Relaxed structures: K2Se

In K2Se, a fraction x of the K atoms was replaced by Na. Every composition used one cell of 6 atoms with 4 of these sites, and the atoms and the lattice relaxed.

KNaSe (F-43m), relaxed in PBE (GPAW):
{"group": "F-43m", "cell": {"a": 7.339}, "sites": [["K", "4d", 0.25, 0.25, 0.75], ["Na", "4c", 0.25, 0.25, 0.25], ["Se", "4a", 0, 0, 0]]}

KNa3Se2 (P-4m2), relaxed in PBE (GPAW):
{"group": "P-4m2", "cell": {"a": 5.018, "c": 7.093}, "sites": [["K", "1d", 0, 0, 0.5], ["Na", "1a", 0, 0, 0], ["Na", "1b", 0.5, 0.5, 0], ["Na", "1c", 0.5, 0.5, 0.5], ["Se", "2g", 0, 0.5, 0.2315]]}

Na2Se (I4/mmm), relaxed in PBE (GPAW):
{"group": "I4/mmm", "cell": {"a": 4.84, "c": 6.844}, "sites": [["Na", "4d", 0, 0.5, 0.25], ["Se", "2a", 0, 0, 0]]}
